Relaxed structures: Bi6S2Te7

Biaxial strain was applied to Bi6S2Te7 in the (100) plane. Positive strain is tensile. Indices refer to the conventional cell of the ordered crystal (C2/m). The atoms and the rest of the lattice relaxed, so that the only stress is the imposed one.

Bi6S2Te7 (C2/m), -1.5% biaxial strain in the (100) plane, relaxed in r2SCAN+D3(BJ) (VASP):
{"group": "C2/m", "cell": {"a": 21.017, "b": 4.247, "c": 14.057, "beta": 128.66}, "sites": [["Bi", "4i", 0.0243, 0.5, 0.3516], ["Bi", "4i", 0.1304, 0, 0.9679], ["Bi", "4i", 0.1983, 0, 0.6959], ["S", "4i", 0.03, 0, 0.2308], ["Te", "2c", 0, 0, 0.5], ["Te", "4i", 0.1155, 0.5, 0.1076], ["Te", "4i", 0.1702, 0.5, 0.8381], ["Te", "4i", 0.2098, 0.5, 0.5545]]}

Bi6S2Te7 (C2/m), -1.5% biaxial strain in the (100) plane, relaxed in rev-vdW-DF2 (Quantum ESPRESSO):
{"group": "C2/m", "cell": {"a": 20.621, "b": 4.272, "c": 13.976, "beta": 127.99}, "sites": [["Bi", "4i", 0.0273, 0.5, 0.3528], ["Bi", "4i", 0.1274, 0, 0.9677], ["Bi", "4i", 0.1999, 0, 0.6979], ["S", "4i", 0.036, 0, 0.2324], ["Te", "2c", 0, 0, 0.5], ["Te", "4i", 0.1108, 0.5, 0.108], ["Te", "4i", 0.1704, 0.5, 0.8397], ["Te", "4i", 0.2153, 0.5, 0.5581]]}

Bi6S2Te7 (C2/m), -3% biaxial strain in the (100) plane, relaxed in r2SCAN+D3(BJ) (VASP):
{"group": "C2/m", "cell": {"a": 22.04, "b": 4.183, "c": 13.852, "beta": 128.12}, "sites": [["Bi", "4i", 0.0128, 0.5, 0.3356], ["Bi", "4i", 0.1418, 0, 0.9844], ["Bi", "4i", 0.1882, 0, 0.6783], ["S", "4i", 0.0123, 0, 0.2053], ["Te", "2c", 0, 0, 0.5], ["Te", "4i", 0.1335, 0.5, 0.1339], ["Te", "4i", 0.1709, 0.5, 0.8367], ["Te", "4i", 0.1889, 0.5, 0.5216]]}

Bi6S2Te7 (C2/m), -3% biaxial strain in the (100) plane, relaxed in rev-vdW-DF2 (Quantum ESPRESSO):
{"group": "C2/m", "cell": {"a": 21.785, "b": 4.207, "c": 13.77, "beta": 127.62}, "sites": [["Bi", "4i", 0.0143, 0.5, 0.3358], ["Bi", "4i", 0.1398, 0, 0.985], ["Bi", "4i", 0.1893, 0, 0.6799], ["S", "4i", 0.0161, 0, 0.2056], ["Te", "2c", 0, 0, 0.5], ["Te", "4i", 0.1301, 0.5, 0.135], ["Te", "4i", 0.1712, 0.5, 0.8384], ["Te", "4i", 0.192, 0.5, 0.5228]]}

Bi6S2Te7 (C2/m), -4.5% biaxial strain in the (100) plane, relaxed in r2SCAN+D3(BJ) (VASP):
{"group": "C2/m", "cell": {"a": 22.5, "b": 4.118, "c": 13.637, "beta": 127.25}, "sites": [["Bi", "4i", 0.0071, 0.5, 0.3248], ["Bi", "4i", 0.1489, 0, 0.9958], ["Bi", "4i", 0.1817, 0, 0.6651], ["S", "4i", 0.0019, 0, 0.1861], ["Te", "2c", 0, 0, 0.5], ["Te", "4i", 0.1451, 0.5, 0.154], ["Te", "4i", 0.1709, 0.5, 0.8354], ["Te", "4i", 0.1777, 0.5, 0.4992]]}

Bi6S2Te7 (C2/m), -4.5% biaxial strain in the (100) plane, relaxed in rev-vdW-DF2 (Quantum ESPRESSO):
{"group": "C2/m", "cell": {"a": 22.417, "b": 4.142, "c": 13.559, "beta": 126.83}, "sites": [["Bi", "4i", 0.0075, 0.5, 0.3235], ["Bi", "4i", 0.1483, 0, 0.9973], ["Bi", "4i", 0.182, 0, 0.6648], ["S", "4i", 0.0035, 0, 0.1838], ["Te", "2c", 0, 0, 0.5], ["Te", "4i", 0.1443, 0.5, 0.1575], ["Te", "4i", 0.1712, 0.5, 0.8359], ["Te", "4i", 0.1787, 0.5, 0.4967]]}

Bi6S2Te7 (C2/m), -4.5% biaxial strain in the (100) plane, other dimensions held, relaxed in r2SCAN+D3(BJ) (VASP):
{"group": "C2/m", "cell": {"a": 20.538, "b": 4.118, "c": 13.628, "beta": 127.91}, "sites": [["Bi", "4i", 0.0236, 0.5, 0.347], ["Bi", "4i", 0.1296, 0, 0.9751], ["Bi", "4i", 0.1975, 0, 0.6941], ["S", "4i", 0.0326, 0, 0.224], ["Te", "2c", 0, 0, 0.5], ["Te", "4i", 0.1136, 0.5, 0.1185], ["Te", "4i", 0.1706, 0.5, 0.8414], ["Te", "4i", 0.2094, 0.5, 0.548]]}

Bi6S2Te7 (C2/m), -4.5% biaxial strain in the (100) plane, other dimensions held, relaxed in rev-vdW-DF2 (Quantum ESPRESSO):
{"group": "C2/m", "cell": {"a": 20.175, "b": 4.142, "c": 13.55, "beta": 127.08}, "sites": [["Bi", "4i", 0.0261, 0.5, 0.3484], ["Bi", "4i", 0.127, 0, 0.9747], ["Bi", "4i", 0.199, 0, 0.6969], ["S", "4i", 0.0379, 0, 0.2257], ["Te", "2c", 0, 0, 0.5], ["Te", "4i", 0.1094, 0.5, 0.1187], ["Te", "4i", 0.1709, 0.5, 0.8434], ["Te", "4i", 0.2139, 0.5, 0.5519]]}
